Relaxed structures: InSe

In InSe, a fraction x of the In atoms was replaced by Ga. Every composition used one cell of 8 atoms with 4 of these sites, and the atoms and the lattice relaxed.

InSe (Cm), relaxed in PBE+D3(BJ) (VASP):
{"group": "Cm", "cell": {"a": 6.995, "b": 4.041, "c": 8.619, "beta": 105.66}, "sites": [["In", "2a", 0.0001, 0, 0], ["In", "2a", 0.1121, 0, 0.3367], ["Se", "2a", 0.1153, 0.5, 0.8452], ["Se", "2a", 0.3302, 0.5, 0.4912]]}

InGaSe2 (Pm), relaxed in PBE+D3(BJ) (VASP):
{"group": "Pm", "cell": {"a": 6.762, "b": 3.887, "c": 8.441, "beta": 105.34}, "sites": [["Ga", "1a", 0.889, 0, 0.6551], ["Ga", "1b", 0.5044, 0.5, 0.0083], ["In", "1a", 0.991, 0, 0.9775], ["In", "1b", 0.393, 0.5, 0.6857], ["Se", "1a", 0.1656, 0, 0.5155], ["Se", "1a", 0.3874, 0, 0.1447], ["Se", "1b", 0.6807, 0.5, 0.5205], ["Se", "1b", 0.8736, 0.5, 0.1464]]}

GaSe (Cm), relaxed in PBE+D3(BJ) (VASP):
{"group": "Cm", "cell": {"a": 6.534, "b": 3.777, "c": 8.21, "beta": 105.37}, "sites": [["Ga", "2a", 0.005, 0, 0.014], ["Ga", "2a", 0.1074, 0, 0.3227], ["Se", "2a", 0.1219, 0.5, 0.8651], ["Se", "2a", 0.3235, 0.5, 0.4713]]}
